Relaxed structures: BaCu3O4

In BaCu3O4, one Cu atom in 12 (site 2 of 2) was replaced by Li, Ag or In. All runs used one cell of 32 atoms, in which the atoms and the lattice relaxed.

Li substituting for Cu (site 2 of 2) in BaCu3O4 (Cmmm), 1 in 12, spin-polarized, relaxed in r2SCAN:
32
Lattice="-5.4879 0 -3.9652 5.4879 0 -3.9652 0 -10.9441 3.9652" pbc="T T T"
Cu 0.047 -2.707 -5.948
O -1.42 -1.434 -5.948
O 1.352 -1.352 -5.948
Ba 0 -0.034 -3.965
Ba -2.744 -5.42 -3.928
O -1.41 -9.551 -1.983
O 1.436 -9.523 -1.983
Cu -2.744 -8.193 -1.983
Cu 0.007 -8.249 -1.983
Cu 2.744 -8.161 -1.983
O -4.144 -6.902 -1.983
O -1.344 -6.902 -1.983
O 1.32 -6.866 -1.983
O 4.168 -6.866 -1.983
Cu 0.009 -5.475 -1.983
Cu 5.479 -5.475 -1.983
O -4.203 -4.119 -1.983
O -1.284 -4.119 -1.983
O 1.344 -4.039 -1.983
O 4.143 -4.039 -1.983
Cu 2.744 -2.771 -1.983
Li -2.744 -2.688 -1.983
Cu -0.047 -2.707 -1.983
O -1.352 -1.352 -1.983
O 1.42 -1.434 -1.983
Cu -2.744 -0.048 -1.983
Cu 2.744 -0.012 -1.983
Ba -2.744 -5.42 -0.037
Ba 0 -0.034 0
O 1.41 -9.551 1.983
O -1.436 -9.523 1.983
Cu -0.007 -8.249 1.983

Li substituting for Cu (site 2 of 2) in BaCu3O4 (Cmmm), 1 in 12, spin-polarized, relaxed in PBEsol (doubtful):
32
Lattice="-5.4546 0 -3.9335 5.4546 0 -3.9335 0 -10.9136 3.9335" pbc="T T T"
Cu 0.05 -2.695 -5.9
O -1.4 -1.447 -5.9
O 1.327 -1.337 -5.9
Ba -2.727 -5.407 -3.894
Ba 0 -0.029 -3.934
O -1.396 -9.525 -1.967
O 1.433 -9.488 -1.967
Cu -2.727 -8.172 -1.967
Cu 0.005 -8.24 -1.967
Cu 2.727 -8.118 -1.967
O -4.116 -6.89 -1.967
O -1.338 -6.89 -1.967
O 1.305 -6.848 -1.967
O 4.149 -6.848 -1.967
Cu 0.007 -5.465 -1.967
Cu 5.448 -5.465 -1.967
O -4.171 -4.101 -1.967
O -1.283 -4.101 -1.967
O 1.332 -4.021 -1.967
O 4.122 -4.021 -1.967
Cu 2.727 -2.772 -1.967
Li -2.727 -2.671 -1.967
Cu -0.05 -2.695 -1.967
O 1.4 -1.447 -1.967
O -1.327 -1.337 -1.967
Cu -2.727 -0.049 -1.967
Cu 2.727 -0.019 -1.967
Ba -2.727 -5.407 -0.04
Ba 0 -0.029 0
O -1.433 -9.488 1.967
O 1.396 -9.525 1.967
Cu -0.005 -8.24 1.967

Ag substituting for Cu (site 2 of 2) in BaCu3O4 (Cmmm), 1 in 12, spin-polarized, relaxed in r2SCAN:
32
Lattice="-5.5582 0 -3.9436 5.5582 0 -3.9436 0 -11.0478 3.9436" pbc="T T T"
Cu -0.048 -2.73 -5.915
O -1.457 -1.421 -5.915
O 1.31 -1.295 -5.915
Ba 0 -11.018 -3.944
Cu 2.779 -11.015 -1.972
O -1.438 -9.634 -1.972
O 1.439 -9.612 -1.972
Cu -2.779 -8.263 -1.972
Cu 0 -8.322 -1.972
Cu 2.779 -8.252 -1.972
O -4.219 -6.954 -1.972
O -1.34 -6.954 -1.972
O 1.354 -6.957 -1.972
O 4.204 -6.957 -1.972
Cu 0.044 -5.56 -1.972
Cu 5.514 -5.56 -1.972
O -4.328 -4.176 -1.972
O -1.23 -4.176 -1.972
O 1.371 -4.125 -1.972
O 4.187 -4.125 -1.972
Ag -2.779 -2.778 -1.972
Cu 2.779 -2.804 -1.972
Cu 0.048 -2.73 -1.972
O 1.457 -1.421 -1.972
O -1.31 -1.295 -1.972
Cu 2.779 -0.001 -1.972
Ba 0 -11.018 0
Ba -2.779 -5.547 -0.008
Ba 2.779 -5.547 0.008
O -1.439 -9.612 1.972
O 1.438 -9.634 1.972
Cu 0 -8.322 1.972

Ag substituting for Cu (site 2 of 2) in BaCu3O4 (Cmmm), 1 in 12, spin-polarized, relaxed in PBEsol (doubtful):
32
Lattice="-5.5176 0 -3.929 5.5176 0 -3.929 0 -11.0076 3.929" pbc="T T T"
Cu -0.03 -2.718 -5.893
O -1.444 -1.442 -5.893
O 1.253 -1.274 -5.893
Ba 0 -10.974 -3.929
Ba -2.759 -5.516 -3.905
Cu 2.759 -10.992 -1.964
O -1.413 -9.598 -1.964
O 1.435 -9.551 -1.964
Cu -0.008 -8.297 -1.964
Cu -2.759 -8.239 -1.964
Cu 2.759 -8.213 -1.964
O -4.172 -6.939 -1.964
O -1.346 -6.939 -1.964
O 1.355 -6.947 -1.964
O 4.163 -6.947 -1.964
Cu 0.054 -5.549 -1.964
Cu 5.463 -5.549 -1.964
O -4.291 -4.171 -1.964
O -1.227 -4.171 -1.964
O 1.367 -4.089 -1.964
O 4.15 -4.089 -1.964
Cu 2.759 -2.804 -1.964
Ag -2.759 -2.744 -1.964
Cu 0.03 -2.718 -1.964
O 1.444 -1.442 -1.964
O -1.253 -1.274 -1.964
Cu 2.759 -0.009 -1.964
Ba 0 -10.974 0
Ba -2.759 -5.516 -0.024
O -1.435 -9.551 1.964
O 1.413 -9.598 1.964
Cu 0.008 -8.297 1.964

In substituting for Cu (site 2 of 2) in BaCu3O4 (Cmmm), 1 in 12, spin-polarized, relaxed in r2SCAN:
32
Lattice="-5.5707 0 -3.9109 5.5707 0 -3.9109 0 -11.1585 3.9109" pbc="T T T"
Cu -0.08 -2.767 -5.866
O -1.461 -1.441 -5.866
O 1.334 -1.335 -5.866
Ba 0 -11.089 -3.911
Cu -2.785 -11.156 -1.955
Cu 2.785 -11.069 -1.955
O -1.431 -9.726 -1.955
O 1.421 -9.68 -1.955
Cu -2.785 -8.365 -1.955
Cu -0.011 -8.388 -1.955
Cu 2.785 -8.344 -1.955
O -4.205 -7.033 -1.955
O -1.365 -7.033 -1.955
O 1.357 -7.028 -1.955
O 4.214 -7.028 -1.955
Cu 0.03 -5.612 -1.955
Cu 5.541 -5.612 -1.955
O -4.294 -4.177 -1.955
O -1.277 -4.177 -1.955
O 1.395 -4.168 -1.955
O 4.176 -4.168 -1.955
In -2.785 -2.779 -1.955
Cu 0.08 -2.767 -1.955
Cu 2.785 -2.832 -1.955
O 1.461 -1.441 -1.955
O -1.334 -1.335 -1.955
Ba 0 -11.089 0
Ba -2.785 -5.707 0.025
Ba 2.785 -5.707 -0.025
O -1.421 -9.68 1.955
O 1.431 -9.726 1.955
Cu 0.011 -8.388 1.955

In substituting for Cu (site 2 of 2) in BaCu3O4 (Cmmm), 1 in 12, spin-polarized, relaxed in PBEsol (doubtful):
32
Lattice="-5.5422 0 -3.8903 5.5422 0 -3.8903 0 -11.0964 3.8903" pbc="T T T"
Cu -0.066 -2.751 -5.835
O -1.46 -1.44 -5.835
O 1.313 -1.316 -5.835
Ba 0 -11.028 -3.89
Cu 2.771 -11.004 -1.945
O -1.42 -9.667 -1.945
O 1.404 -9.621 -1.945
Cu -2.771 -8.323 -1.945
Cu -0.013 -8.344 -1.945
Cu 2.771 -8.288 -1.945
O -4.16 -7.009 -1.945
O -1.382 -7.009 -1.945
O 1.335 -6.981 -1.945
O 4.207 -6.981 -1.945
Cu 0.034 -5.576 -1.945
Cu 5.509 -5.576 -1.945
O -4.27 -4.178 -1.945
O -1.272 -4.178 -1.945
O 1.416 -4.134 -1.945
O 4.126 -4.134 -1.945
In -2.771 -2.762 -1.945
Cu 0.066 -2.751 -1.945
Cu 2.771 -2.814 -1.945
O 1.46 -1.44 -1.945
O -1.313 -1.316 -1.945
Ba 0 -11.028 0
Ba -2.771 -5.68 0.023
Ba 2.771 -5.68 -0.023
Cu 2.771 -11.095 1.945
O 1.42 -9.667 1.945
O -1.404 -9.621 1.945
Cu 0.013 -8.344 1.945
